Relaxed structures: Cu2CdGeS4

A uniaxial stress strained Cu2CdGeS4 along [001]. Positive strain is tensile. The atoms and the rest of the lattice relaxed, so that the only stress is the imposed one.

Cu2CdGeS4 (Pmn21), relaxed in HSE06 (VASP):
{"group": "Pmn2_1", "cell": {"a": 7.735, "b": 6.578, "c": 6.316}, "sites": [["Cd", "2a", 0, 0.6572, 0.5083], ["Cu", "4b", 0.2489, 0.8256, 0.005], ["Ge", "2a", 0, 0.3219, 0.0093], ["S", "2a", 0, 0.2983, 0.6564], ["S", "2a", 0, 0.6485, 0.1045], ["S", "4b", 0.2289, 0.1577, 0.1383]]}

Cu2CdGeS4 (Pmn21), -1.6% uniaxial strain along [001], relaxed in HSE06 (VASP):
{"group": "Pmn2_1", "cell": {"a": 7.774, "b": 6.612, "c": 6.216}, "sites": [["Cd", "2a", 0, 0.6584, 0.5125], ["Cu", "4b", 0.2478, 0.8246, 0.0072], ["Ge", "2a", 0, 0.3214, 0.0094], ["S", "2a", 0, 0.2983, 0.6522], ["S", "2a", 0, 0.6473, 0.1034], ["S", "4b", 0.2283, 0.1569, 0.1366]]}

Cu2CdGeS4 (Pmn21), -1.6% uniaxial strain along [001], relaxed in PBEsol (VASP):
{"group": "Pmn2_1", "cell": {"a": 7.68, "b": 6.521, "c": 6.15}, "sites": [["Cd", "2a", 0, 0.6578, 0.5104], ["Cu", "4b", 0.2482, 0.8274, 0.0074], ["Ge", "2a", 0, 0.323, 0.01], ["S", "2a", 0, 0.294, 0.646], ["S", "2a", 0, 0.6581, 0.101], ["S", "4b", 0.2316, 0.1527, 0.1415]]}

Cu2CdGeS4 (Pmn21), -1.6% uniaxial strain along [001], relaxed in r2SCAN (VASP):
{"group": "Pmn2_1", "cell": {"a": 7.735, "b": 6.567, "c": 6.193}, "sites": [["Cd", "2a", 0, 0.6587, 0.5112], ["Cu", "4b", 0.2477, 0.8267, 0.007], ["Ge", "2a", 0, 0.3216, 0.0094], ["S", "2a", 0, 0.2946, 0.6489], ["S", "2a", 0, 0.6532, 0.1008], ["S", "4b", 0.2296, 0.154, 0.1403]]}

Cu2CdGeS4 (Pmn21), -0.8% uniaxial strain along [001], relaxed in HSE06 (VASP):
{"group": "Pmn2_1", "cell": {"a": 7.756, "b": 6.594, "c": 6.267}, "sites": [["Cd", "2a", 0, 0.6578, 0.5104], ["Cu", "4b", 0.2484, 0.8249, 0.0059], ["Ge", "2a", 0, 0.3216, 0.0094], ["S", "2a", 0, 0.2983, 0.6544], ["S", "2a", 0, 0.6479, 0.104], ["S", "4b", 0.2286, 0.1573, 0.1375]]}

Cu2CdGeS4 (Pmn21), -0.8% uniaxial strain along [001], relaxed in PBEsol (VASP):
{"group": "Pmn2_1", "cell": {"a": 7.662, "b": 6.506, "c": 6.2}, "sites": [["Cd", "2a", 0, 0.6572, 0.5084], ["Cu", "4b", 0.2486, 0.8278, 0.0063], ["Ge", "2a", 0, 0.3231, 0.0097], ["S", "2a", 0, 0.2939, 0.6478], ["S", "2a", 0, 0.6585, 0.1017], ["S", "4b", 0.2318, 0.153, 0.1424]]}

Cu2CdGeS4 (Pmn21), -0.8% uniaxial strain along [001], relaxed in r2SCAN (VASP):
{"group": "Pmn2_1", "cell": {"a": 7.717, "b": 6.552, "c": 6.244}, "sites": [["Cd", "2a", 0, 0.6579, 0.5093], ["Cu", "4b", 0.248, 0.8271, 0.0057], ["Ge", "2a", 0, 0.3218, 0.0093], ["S", "2a", 0, 0.2944, 0.651], ["S", "2a", 0, 0.6536, 0.1016], ["S", "4b", 0.2299, 0.1543, 0.1412]]}

Cu2CdGeS4 (Pmn21), +0.8% uniaxial strain along [001], relaxed in HSE06 (VASP):
{"group": "Pmn2_1", "cell": {"a": 7.719, "b": 6.565, "c": 6.368}, "sites": [["Cd", "2a", 0, 0.6563, 0.5065], ["Cu", "4b", 0.2493, 0.8261, 0.0039], ["Ge", "2a", 0, 0.3221, 0.0092], ["S", "2a", 0, 0.2981, 0.6585], ["S", "2a", 0, 0.649, 0.1051], ["S", "4b", 0.2292, 0.1581, 0.1389]]}

Cu2CdGeS4 (Pmn21), +0.8% uniaxial strain along [001], relaxed in PBEsol (VASP):
{"group": "Pmn2_1", "cell": {"a": 7.627, "b": 6.478, "c": 6.3}, "sites": [["Cd", "2a", 0, 0.656, 0.5045], ["Cu", "4b", 0.2495, 0.8286, 0.0041], ["Ge", "2a", 0, 0.3233, 0.0094], ["S", "2a", 0, 0.2938, 0.6515], ["S", "2a", 0, 0.6593, 0.1029], ["S", "4b", 0.2324, 0.1537, 0.1442]]}

Cu2CdGeS4 (Pmn21), +0.8% uniaxial strain along [001], relaxed in r2SCAN (VASP):
{"group": "Pmn2_1", "cell": {"a": 7.684, "b": 6.523, "c": 6.345}, "sites": [["Cd", "2a", 0, 0.6563, 0.5049], ["Cu", "4b", 0.2493, 0.8286, 0.0039], ["Ge", "2a", 0, 0.3225, 0.0092], ["S", "2a", 0, 0.2943, 0.6549], ["S", "2a", 0, 0.6552, 0.1025], ["S", "4b", 0.2304, 0.1556, 0.1429]]}

Cu2CdGeS4 (Pmn21), +1.6% uniaxial strain along [001], relaxed in HSE06 (VASP):
{"group": "Pmn2_1", "cell": {"a": 7.705, "b": 6.555, "c": 6.419}, "sites": [["Cd", "2a", 0, 0.6553, 0.5049], ["Cu", "4b", 0.2497, 0.8265, 0.0029], ["Ge", "2a", 0, 0.3223, 0.0092], ["S", "2a", 0, 0.298, 0.6605], ["S", "2a", 0, 0.6493, 0.1058], ["S", "4b", 0.2294, 0.1586, 0.1394]]}

Cu2CdGeS4 (Pmn21), +1.6% uniaxial strain along [001], relaxed in PBEsol (VASP):
{"group": "Pmn2_1", "cell": {"a": 7.61, "b": 6.464, "c": 6.35}, "sites": [["Cd", "2a", 0, 0.6554, 0.5029], ["Cu", "4b", 0.2498, 0.8289, 0.003], ["Ge", "2a", 0, 0.3233, 0.0093], ["S", "2a", 0, 0.2938, 0.6533], ["S", "2a", 0, 0.6597, 0.1036], ["S", "4b", 0.2326, 0.154, 0.145]]}

Cu2CdGeS4 (Pmn21), +1.6% uniaxial strain along [001], relaxed in r2SCAN (VASP):
{"group": "Pmn2_1", "cell": {"a": 7.666, "b": 6.51, "c": 6.395}, "sites": [["Cd", "2a", 0, 0.6557, 0.5032], ["Cu", "4b", 0.25, 0.1711, 0.5027], ["Ge", "2a", 0, 0.3227, 0.0092], ["S", "2a", 0, 0.2944, 0.6569], ["S", "2a", 0, 0.6558, 0.1031], ["S", "4b", 0.2307, 0.1559, 0.1436]]}

Cu2CdGeS4 (Pmn21), +1.6% uniaxial strain along [001], other dimensions held, relaxed in HSE06 (VASP):
{"group": "Pmn2_1", "cell": {"a": 7.737, "b": 6.581, "c": 6.419}, "sites": [["Cd", "2a", 0, 0.6555, 0.5057], ["Cu", "4b", 0.2496, 0.8265, 0.0035], ["Ge", "2a", 0, 0.3223, 0.0091], ["S", "2a", 0, 0.2983, 0.66], ["S", "2a", 0, 0.6488, 0.1056], ["S", "4b", 0.2291, 0.1588, 0.1389]]}

Cu2CdGeS4 (Pmn21), +1.6% uniaxial strain along [001], other dimensions held, relaxed in PBEsol (VASP):
{"group": "Pmn2_1", "cell": {"a": 7.645, "b": 6.492, "c": 6.35}, "sites": [["Cd", "2a", 0, 0.6559, 0.5036], ["Cu", "4b", 0.2497, 0.8291, 0.0037], ["Ge", "2a", 0, 0.3233, 0.0092], ["S", "2a", 0, 0.2941, 0.6525], ["S", "2a", 0, 0.6594, 0.1032], ["S", "4b", 0.2323, 0.1541, 0.1445]]}

Cu2CdGeS4 (Pmn21), +1.6% uniaxial strain along [001], other dimensions held, relaxed in r2SCAN (VASP):
{"group": "Pmn2_1", "cell": {"a": 7.702, "b": 6.537, "c": 6.395}, "sites": [["Cd", "2a", 0, 0.656, 0.5042], ["Cu", "4b", 0.2498, 0.8288, 0.0032], ["Ge", "2a", 0, 0.3226, 0.0092], ["S", "2a", 0, 0.2945, 0.6563], ["S", "2a", 0, 0.6552, 0.1029], ["S", "4b", 0.2304, 0.156, 0.143]]}
